Rb2AgIrCl6 (I4/m)

Rb2AgIrCl6 was modelled from Rb2NaIrCl6 (I4/m) by replacing Na by Ag.

Structure relaxed by PBEsol in our DFT code. Relaxed separately: the hybrid HSE06 (our DFT code) and the machine-learned potential PET-MAD-S 1.6.

Computing times, on virtual CPUs of a shared Intel Xeon server
Method | k-points | One run
PBEsol (our DFT code) | 5×5×5 | 54 s on 1 CPU
rMS-RPBEl (VASP) | 5×5×5 | not given
r2SCAN (our DFT code) | 5×5×5 | 2.1 min on 1 CPU
HSE06 (our DFT code) | 3×3×3 | 2.4 min on 1 CPU
PET-MAD-S 1.6 | n/a | under 1 s on 1 CPU
One run is the wall time to compute the 10-atom cell from scratch, at fixed geometry with those k-points, plus any analysis of its bands, orbitals and charges, which differs between methods. Semilocal runs correct the energies, forces and stresses of HSE06 (our DFT code) for a coarse k-mesh, and a single run's time leaves them out.

Spin-orbit coupling is left out of the properties listed below, though the crystal holds Ir. The HSE06 k-mesh is coarse, which can put its gap about 0.05 eV off.

{"space_group": "I4/m (No. 87)", "abc_angstrom": [6.864, 6.864, 10.436], "angles": [90, 90, 90], "sites": [["Ag", "2a", 0, 0, 0], ["Cl", "4e", 0, 0, 0.2738], ["Cl", "8h", 0.2142, 0.3112, 0], ["Rb", "4d", 0, 0.5, 0.25], ["Ir", "2b", 0, 0, 0.5]]}

At 0 K, PBEsol finds no imaginary vibration at the zone centre, though PET-MAD-S 1.6 finds a vibration that is very soft or unstable.

Property | Method and value
Band gap (eV) | PBEsol gives 0.93, HSE06 gives 2.52
Formation energy (eV/atom) | PBEsol gives −1.141, HSE06 gives −1.250, PET-MAD-S 1.6 gives −1.343
Volume per atom (Å³) | PBEsol gives 24.58, HSE06 gives 26.31, PET-MAD-S 1.6 gives 25.77
Bulk modulus (GPa) | PBEsol gives 35, HSE06 gives 27, PET-MAD-S 1.6 gives 34
Harmonic-mean electron mass (m_e) | PBEsol gives 0.537
Shear modulus (GPa) | PBEsol gives 7, HSE06 gives 6, PET-MAD-S 1.6 gives 7

In PBEsol the gap is direct; the valence edge is mainly Ir d and Cl p; the conduction edge is mainly Ir d and Ag s. rMS-RPBEl in the program VASP disagrees on the volume per atom, giving 28.46 Å³.